Relaxed structures: V2O5

Sheets with different numbers of layers were taken from layered V2O5, stacked as in the bulk. Each sheet stands free in vacuum, and its atoms and in-plane lattice relaxed.

V2O5 (P21/c), relaxed in r2SCAN+D3(BJ):
{"group": "P2_1/c", "cell": {"a": 5.112, "b": 5.394, "c": 8.009, "beta": 115.2}, "sites": [["O", "2a", 0, 0, 0], ["O", "4e", 0.1856, 0.0582, 0.3682], ["O", "4e", 0.4337, 0.6639, 0.2782], ["V", "4e", 0.2904, 0.5314, 0.7186]]}

A sheet of V2O5 (P21/c), 1 layer, relaxed in r2SCAN+D3(BJ):
14
Lattice="5.1933 0 0 0 10.0205 0 0 0 17.1639" pbc="T T F"
O 3.697 3.41 6.663
O 4.093 8.42 6.663
O 1.546 2.368 7.947
O 1.051 7.378 7.947
V 3.011 3.37 8.074
V 4.779 8.38 8.074
O 0 0 8.582
O 2.597 5.01 8.582
V 0.415 1.64 9.089
V 2.182 6.65 9.089
O 4.142 2.642 9.217
O 3.648 7.653 9.217
O 1.1 1.6 10.501
O 1.497 6.61 10.501

A sheet of V2O5 (P21/c), 1 layer, relaxed in rVV10:
14
Lattice="5.2405 0 0 0 10.114 0 0 0 17.1639" pbc="T T F"
O 3.758 3.46 6.631
O 4.103 8.517 6.631
O 1.604 2.368 7.942
O 1.017 7.425 7.942
V 3.068 3.407 8.065
V 4.792 8.464 8.065
O 0 0 8.582
O 2.62 5.057 8.582
V 0.448 1.65 9.099
V 2.172 6.707 9.099
O 4.224 2.689 9.222
O 3.637 7.746 9.222
O 1.138 1.597 10.533
O 1.482 6.654 10.533

A sheet of V2O5 (P21/c), 2 layers, relaxed in r2SCAN+D3(BJ):
28
Lattice="5.3962 0 0 0 9.8525 0 0 0 20.8845" pbc="T T F"
O 3.196 2.904 6.685
O 4.898 7.831 6.685
V 2.71 3.348 8.109
V 5.385 8.275 8.109
O 5.254 0.194 8.198
O 2.84 5.12 8.198
O 1.052 2.748 8.35
O 1.647 7.675 8.35
V 5.298 1.683 9.137
V 2.797 6.609 9.137
O 3.763 2.588 9.292
O 4.331 7.514 9.292
O 3.118 0.08 10.282
O 4.976 5.006 10.282
O 0.42 1.388 10.602
O 2.278 6.314 10.602
O 1.633 3.807 11.593
O 1.065 8.733 11.593
V 0.099 4.711 11.748
V 2.6 9.638 11.748
O 4.345 3.646 12.534
O 3.75 8.572 12.534
O 2.556 1.274 12.686
O 0.142 6.2 12.686
V 2.687 3.046 12.775
V 0.012 7.972 12.775
O 2.2 3.49 14.2
O 0.498 8.416 14.2

A sheet of V2O5 (P21/c), 2 layers, relaxed in rVV10:
28
Lattice="5.4778 0 0 0 9.934 0 0 0 20.8845" pbc="T T F"
O 3.253 2.903 6.656
O 4.963 7.87 6.656
V 2.772 3.373 8.098
V 5.445 8.34 8.098
O 5.326 0.201 8.164
O 2.891 5.168 8.164
O 1.103 2.757 8.369
O 1.636 7.724 8.369
V 5.393 1.69 9.14
V 2.824 6.657 9.14
O 3.858 2.636 9.296
O 4.359 7.603 9.296
O 3.163 0.123 10.259
O 5.053 5.09 10.259
O 0.424 1.357 10.626
O 2.315 6.324 10.626
O 1.62 3.811 11.589
O 1.119 8.778 11.589
V 0.085 4.757 11.745
V 2.654 9.724 11.745
O 4.375 3.69 12.515
O 3.842 8.657 12.515
O 2.587 1.28 12.72
O 0.152 6.247 12.72
V 2.706 3.074 12.786
V 0.033 8.041 12.786
O 2.224 3.544 14.229
O 0.514 8.511 14.229
